Relaxed structures: Ba2ZrTiO6

One point defect at a time was put into Ba2ZrTiO6: Zr vacancy; Ti vacancy. The perfect cell has 40 atoms. Its lattice was held, and the atoms relaxed.

A neutral Ti vacancy in Ba2ZrTiO6 (Fm-3m), 40-atom cell, spin-polarized, relaxed in r2SCAN (VASP):
{"group": "Pm-3m", "cell": {"a": 8.196}, "sites": [["Ba", "8g", 0.2552, 0.2552, 0.2552], ["O", "6e", 0, 0, 0.2573], ["O", "6f", 0.2418, 0.5, 0.5], ["O", "12h", 0, 0.2411, 0.5], ["Ti", "3d", 0, 0, 0.5], ["Zr", "1a", 0, 0, 0], ["Zr", "3c", 0, 0.5, 0.5]]}

A neutral Ti vacancy in Ba2ZrTiO6 (Fm-3m), 40-atom cell, spin-polarized, relaxed in PBEsol (VASP):
{"group": "Pm-3m", "cell": {"a": 8.146}, "sites": [["Ba", "8g", 0.2558, 0.2558, 0.2558], ["O", "6e", 0, 0, 0.2575], ["O", "6f", 0.2436, 0.5, 0.5], ["O", "12h", 0, 0.2413, 0.5], ["Ti", "3d", 0, 0, 0.5], ["Zr", "1a", 0, 0, 0], ["Zr", "3c", 0, 0.5, 0.5]]}
